Na9Pb4 (Cmcm)

This crystal was built from Na9Sn4 (Cmcm) by replacing Sn by Pb.

How was it computed?
r2SCAN: meta-GGA DFT (our DFT code), gave the structure
PBEsol: plane-wave DFT (our DFT code), relaxed for itself
PET-OMat-S: machine-learned potential, relaxed for itself

Computing times, on virtual CPUs of a shared Intel Xeon (Granite Rapids) server
Method | k-points | One run
r2SCAN (our DFT code) | 7×7×1 | 2.4 min on 4 CPUs
r2SCAN (VASP) | 7×7×1 | not given
PBEsol (our DFT code) | 7×7×1 | 2.6 min on 2 CPUs
r2SCAN+rVV10 (our DFT code) | 7×7×1 | 96 s on 2 CPUs
PET-OMat-S | n/a | under 1 s on 1 CPU
One run is the wall time to compute the 26-atom cell from scratch, at fixed geometry with those k-points, plus any analysis of its bands, orbitals and charges, which differs between methods.

The relaxed crystal lies within 0.1 Å of the higher symmetry P63/mmc. In a test of crystals so near a higher symmetry, about one in twenty had stopped over 1 meV per atom short of its minimum. The density of states is a broadened average over interpolated bands, and can be 20% or more from the value at the Fermi level itself.

What does the calculation predict?
Property | r2SCAN | PBEsol | PET-OMat-S
Formation energy (eV/atom) | −0.244 | −0.156 | −0.157
Volume per atom (Å³) | 29.19 | 29.07 | 30.54
Bulk modulus (GPa) | n/a | n/a | 16
Density of states within 0.4 eV of E_F (states/eV per atom) | 0.27 | 0.29 | n/a

It has no band gap in r2SCAN, and the states at the Fermi level are mainly Pb p.

What is known of its stability?
At 0 K, PET-OMat-S finds no imaginary vibration at the zone centre.

Where are the atoms?
{"space_group": "Cmcm (No. 63)", "abc_angstrom": [5.449, 9.445, 29.498], "angles": [90, 90, 90], "sites": [["Na", "4c", 0, 0.6656, 0.25], ["Na", "8f", 0, 0.3328, 0.092], ["Na", "8f", 0, 0.0009, 0.681], ["Na", "8f", 0, 0.6659, 0.1335], ["Na", "8f", 0, 0.6665, 0.0185], ["Pb", "8f", 0, 0.3323, 0.1999], ["Pb", "8f", 0, 0.0002, 0.5531]]}